Relaxed structures: Cd5ZnS5Se

In Cd5ZnS5Se, every Zn atom was replaced by Mg or Hg. Each began in the structure of Cd5ZnS5Se, and the atoms and the lattice relaxed within its symmetry.

Cd5ZnS5Se (P3m1), relaxed in r2SCAN (our DFT code):
{"group": "P3m1", "cell": {"a": 4.131, "c": 20.258}, "sites": [["Cd", "1a", 0, 0, 0.0011], ["Cd", "1a", 0, 0, 0.6645], ["Cd", "1b", "1/3", "2/3", 0.1696], ["Cd", "1b", "1/3", "2/3", 0.4962], ["Cd", "1b", "1/3", "2/3", 0.8328], ["S", "1a", 0, 0, 0.1266], ["S", "1a", 0, 0, 0.4538], ["S", "1a", 0, 0, 0.79], ["S", "1b", "1/3", "2/3", 0.6217], ["S", "1b", "1/3", "2/3", 0.9583], ["Se", "1b", "1/3", "2/3", 0.3009], ["Zn", "1a", 0, 0, 0.3385]]}

Cd5ZnS5Se (P3m1), relaxed in PBEsol (our DFT code):
{"group": "P3m1", "cell": {"a": 4.095, "c": 20.089}, "sites": [["Cd", "1a", 0, 0, 0.001], ["Cd", "1a", 0, 0, 0.6647], ["Cd", "1b", "1/3", "2/3", 0.1693], ["Cd", "1b", "1/3", "2/3", 0.4965], ["Cd", "1b", "1/3", "2/3", 0.8328], ["S", "1a", 0, 0, 0.1264], ["S", "1a", 0, 0, 0.4541], ["S", "1a", 0, 0, 0.7901], ["S", "1b", "1/3", "2/3", 0.6219], ["S", "1b", "1/3", "2/3", 0.9583], ["Se", "1b", "1/3", "2/3", 0.3006], ["Zn", "1a", 0, 0, 0.3384]]}

Cd5ZnS5Se (P3m1), relaxed in LDA (VASP):
{"group": "P3m1", "cell": {"a": 4.055, "c": 19.933}, "sites": [["Cd", "1a", 0, 0, 0.0012], ["Cd", "1a", 0, 0, 0.6647], ["Cd", "1b", "1/3", "2/3", 0.1697], ["Cd", "1b", "1/3", "2/3", 0.4965], ["Cd", "1b", "1/3", "2/3", 0.833], ["S", "1a", 0, 0, 0.1265], ["S", "1a", 0, 0, 0.4536], ["S", "1a", 0, 0, 0.79], ["S", "1b", "1/3", "2/3", 0.6217], ["S", "1b", "1/3", "2/3", 0.9582], ["Se", "1b", "1/3", "2/3", 0.3006], ["Zn", "1a", 0, 0, 0.3382]]}

Cd5MgS5Se (P3m1), relaxed in r2SCAN (our DFT code):
{"group": "P3m1", "cell": {"a": 4.174, "c": 20.306}, "sites": [["Cd", "1a", 0, 0, 0.666], ["Cd", "1a", 0, 0, 0.9986], ["Cd", "1b", "1/3", "2/3", 0.1652], ["Cd", "1b", "1/3", "2/3", 0.4998], ["Cd", "1b", "1/3", "2/3", 0.8323], ["Mg", "1a", 0, 0, 0.338], ["S", "1a", 0, 0, 0.1242], ["S", "1a", 0, 0, 0.4588], ["S", "1a", 0, 0, 0.7916], ["S", "1b", "1/3", "2/3", 0.6253], ["S", "1b", "1/3", "2/3", 0.9579], ["Se", "1b", "1/3", "2/3", 0.2961]]}

Cd5MgS5Se (P3m1), relaxed in PBEsol (our DFT code):
{"group": "P3m1", "cell": {"a": 4.138, "c": 20.16}, "sites": [["Cd", "1a", 0, 0, 0.6664], ["Cd", "1a", 0, 0, 0.9983], ["Cd", "1b", "1/3", "2/3", 0.1644], ["Cd", "1b", "1/3", "2/3", 0.5006], ["Cd", "1b", "1/3", "2/3", 0.8323], ["Mg", "1a", 0, 0, 0.3383], ["S", "1a", 0, 0, 0.1236], ["S", "1a", 0, 0, 0.4598], ["S", "1a", 0, 0, 0.7917], ["S", "1b", "1/3", "2/3", 0.6259], ["S", "1b", "1/3", "2/3", 0.9577], ["Se", "1b", "1/3", "2/3", 0.295]]}

Cd5HgS5Se (P3m1), relaxed in r2SCAN (our DFT code):
{"group": "P3m1", "cell": {"a": 4.197, "c": 20.499}, "sites": [["Cd", "1a", 0, 0, 0.6682], ["Cd", "1a", 0, 0, 0.9959], ["Cd", "1b", "1/3", "2/3", 0.1597], ["Cd", "1b", "1/3", "2/3", 0.5042], ["Cd", "1b", "1/3", "2/3", 0.832], ["Hg", "1a", 0, 0, 0.3406], ["S", "1a", 0, 0, 0.1204], ["S", "1a", 0, 0, 0.4653], ["S", "1a", 0, 0, 0.7927], ["S", "1b", "1/3", "2/3", 0.6289], ["S", "1b", "1/3", "2/3", 0.9565], ["Se", "1b", "1/3", "2/3", 0.2896]]}

Cd5HgS5Se (P3m1), relaxed in PBEsol (our DFT code):
{"group": "P3m1", "cell": {"a": 4.158, "c": 20.33}, "sites": [["Cd", "1a", 0, 0, 0.6683], ["Cd", "1a", 0, 0, 0.9959], ["Cd", "1b", "1/3", "2/3", 0.1596], ["Cd", "1b", "1/3", "2/3", 0.5044], ["Cd", "1b", "1/3", "2/3", 0.8321], ["Hg", "1a", 0, 0, 0.3407], ["S", "1a", 0, 0, 0.1203], ["S", "1a", 0, 0, 0.4652], ["S", "1a", 0, 0, 0.7927], ["S", "1b", "1/3", "2/3", 0.6289], ["S", "1b", "1/3", "2/3", 0.9565], ["Se", "1b", "1/3", "2/3", 0.2895]]}

Cd5HgS5Se (P3m1), relaxed in LDA (VASP):
{"group": "P3m1", "cell": {"a": 4.12, "c": 20.175}, "sites": [["Cd", "1a", 0, 0, 0.6684], ["Cd", "1a", 0, 0, 0.9959], ["Cd", "1b", "1/3", "2/3", 0.1596], ["Cd", "1b", "1/3", "2/3", 0.5046], ["Cd", "1b", "1/3", "2/3", 0.8321], ["Hg", "1a", 0, 0, 0.3409], ["S", "1a", 0, 0, 0.1202], ["S", "1a", 0, 0, 0.4653], ["S", "1a", 0, 0, 0.7927], ["S", "1b", "1/3", "2/3", 0.6289], ["S", "1b", "1/3", "2/3", 0.9564], ["Se", "1b", "1/3", "2/3", 0.2891]]}
